Relaxed structures: Ni4GeSi3

Biaxial strain was applied to Ni4GeSi3 in the (001) plane. Positive strain is tensile. Indices refer to the conventional cell of the ordered crystal (Amm2). On the tetragonal axes of the simpler crystal in which Si and Ge aren't told apart, (001) is of the type {001}. The atoms and the rest of the lattice relaxed, so that the only stress is the imposed one.

Ni4GeSi3 (Amm2), relaxed in LDA (CP2K):
{"group": "Amm2", "cell": {"a": 3.224, "b": 6.057, "c": 9.287}, "sites": [["Ge", "2a", 0, 0, 0.0815], ["Ni", "2a", 0, 0, 0.3301], ["Ni", "2a", 0, 0, 0.8273], ["Ni", "4e", 0.5, 0.2365, 0.6726], ["Si", "2a", 0, 0, 0.5786], ["Si", "4e", 0.5, 0.2468, 0.4187]]}

Ni4GeSi3 (Amm2), -0.75% biaxial strain in the (001) plane, relaxed in r2SCAN (VASP):
{"group": "Amm2", "cell": {"a": 3.183, "b": 6.218, "c": 9.418}, "sites": [["Ge", "2a", 0, 0, 0.08], ["Ni", "2a", 0, 0, 0.3306], ["Ni", "2a", 0, 0, 0.8278], ["Ni", "4e", 0.5, 0.2369, 0.6722], ["Si", "2a", 0, 0, 0.5775], ["Si", "4e", 0.5, 0.2463, 0.4198]]}

Ni4GeSi3 (Amm2), -0.75% biaxial strain in the (001) plane, relaxed in PBEsol (VASP):
{"group": "Amm2", "cell": {"a": 3.193, "b": 6.141, "c": 9.458}, "sites": [["Ge", "2a", 0, 0, 0.0805], ["Ni", "2a", 0, 0, 0.3305], ["Ni", "2a", 0, 0, 0.8278], ["Ni", "4e", 0.5, 0.2369, 0.6724], ["Si", "2a", 0, 0, 0.5779], ["Si", "4e", 0.5, 0.2469, 0.4193]]}

Ni4GeSi3 (Amm2), -0.75% biaxial strain in the (001) plane, relaxed in LDA (CP2K):
{"group": "Amm2", "cell": {"a": 3.201, "b": 6.009, "c": 9.334}, "sites": [["Ge", "2a", 0, 0, 0.0816], ["Ni", "2a", 0, 0, 0.3301], ["Ni", "2a", 0, 0, 0.8275], ["Ni", "4e", 0.5, 0.2366, 0.6726], ["Si", "2a", 0, 0, 0.5784], ["Si", "4e", 0.5, 0.247, 0.4186]]}

Ni4GeSi3 (Amm2), +0.75% biaxial strain in the (001) plane, relaxed in r2SCAN (VASP):
{"group": "Amm2", "cell": {"a": 3.231, "b": 6.312, "c": 9.335}, "sites": [["Ge", "2a", 0, 0, 0.0798], ["Ni", "2a", 0, 0, 0.3307], ["Ni", "2a", 0, 0, 0.8272], ["Ni", "4e", 0.5, 0.2371, 0.6723], ["Si", "2a", 0, 0, 0.578], ["Si", "4e", 0.5, 0.2459, 0.4199]]}

Ni4GeSi3 (Amm2), +0.75% biaxial strain in the (001) plane, relaxed in PBEsol (VASP):
{"group": "Amm2", "cell": {"a": 3.242, "b": 6.234, "c": 9.368}, "sites": [["Ge", "2a", 0, 0, 0.0803], ["Ni", "2a", 0, 0, 0.3306], ["Ni", "2a", 0, 0, 0.8273], ["Ni", "4e", 0.5, 0.237, 0.6724], ["Si", "2a", 0, 0, 0.5783], ["Si", "4e", 0.5, 0.2464, 0.4194]]}

Ni4GeSi3 (Amm2), +0.75% biaxial strain in the (001) plane, relaxed in LDA (CP2K):
{"group": "Amm2", "cell": {"a": 3.249, "b": 6.1, "c": 9.244}, "sites": [["Ge", "2a", 0, 0, 0.0813], ["Ni", "2a", 0, 0, 0.3301], ["Ni", "2a", 0, 0, 0.827], ["Ni", "4e", 0.5, 0.2363, 0.6726], ["Si", "2a", 0, 0, 0.5787], ["Si", "4e", 0.5, 0.2466, 0.4188]]}

Ni4GeSi3 (Amm2), +1.5% biaxial strain in the (001) plane, relaxed in r2SCAN (VASP):
{"group": "Amm2", "cell": {"a": 3.255, "b": 6.359, "c": 9.3}, "sites": [["Ge", "2a", 0, 0, 0.0797], ["Ni", "2a", 0, 0, 0.3307], ["Ni", "2a", 0, 0, 0.8269], ["Ni", "4e", 0.5, 0.2372, 0.6723], ["Si", "2a", 0, 0, 0.5781], ["Si", "4e", 0.5, 0.2457, 0.4199]]}

Ni4GeSi3 (Amm2), +1.5% biaxial strain in the (001) plane, relaxed in PBEsol (VASP):
{"group": "Amm2", "cell": {"a": 3.266, "b": 6.28, "c": 9.329}, "sites": [["Ge", "2a", 0, 0, 0.0802], ["Ni", "2a", 0, 0, 0.3306], ["Ni", "2a", 0, 0, 0.827], ["Ni", "4e", 0.5, 0.2371, 0.6724], ["Si", "2a", 0, 0, 0.5784], ["Si", "4e", 0.5, 0.2462, 0.4195]]}

Ni4GeSi3 (Amm2), +1.5% biaxial strain in the (001) plane, relaxed in LDA (CP2K):
{"group": "Amm2", "cell": {"a": 3.273, "b": 6.146, "c": 9.206}, "sites": [["Ge", "2a", 0, 0, 0.0812], ["Ni", "2a", 0, 0, 0.3301], ["Ni", "2a", 0, 0, 0.8268], ["Ni", "4e", 0.5, 0.2362, 0.6727], ["Si", "2a", 0, 0, 0.5788], ["Si", "4e", 0.5, 0.2463, 0.4189]]}

Ni4GeSi3 (Amm2), +1.5% biaxial strain in the (001) plane, other dimensions held, relaxed in r2SCAN (VASP):
{"group": "Amm2", "cell": {"a": 3.255, "b": 6.359, "c": 9.374}, "sites": [["Ge", "2a", 0, 0, 0.0801], ["Ni", "2a", 0, 0, 0.3312], ["Ni", "2a", 0, 0, 0.8274], ["Ni", "4e", 0.5, 0.2367, 0.6719], ["Si", "2a", 0, 0, 0.5783], ["Si", "4e", 0.5, 0.2458, 0.4196]]}

Ni4GeSi3 (Amm2), +1.5% biaxial strain in the (001) plane, other dimensions held, relaxed in PBEsol (VASP):
{"group": "Amm2", "cell": {"a": 3.266, "b": 6.28, "c": 9.413}, "sites": [["Ge", "2a", 0, 0, 0.0806], ["Ni", "2a", 0, 0, 0.331], ["Ni", "2a", 0, 0, 0.8276], ["Ni", "4e", 0.5, 0.2364, 0.672], ["Si", "2a", 0, 0, 0.5786], ["Si", "4e", 0.5, 0.2464, 0.4191]]}

Ni4GeSi3 (Amm2), +1.5% biaxial strain in the (001) plane, other dimensions held, relaxed in LDA (CP2K):
{"group": "Amm2", "cell": {"a": 3.273, "b": 6.146, "c": 9.288}, "sites": [["Ge", "2a", 0, 0, 0.0817], ["Ni", "2a", 0, 0, 0.3305], ["Ni", "2a", 0, 0, 0.8273], ["Ni", "4e", 0.5, 0.2356, 0.6723], ["Si", "2a", 0, 0, 0.5791], ["Si", "4e", 0.5, 0.2465, 0.4184]]}
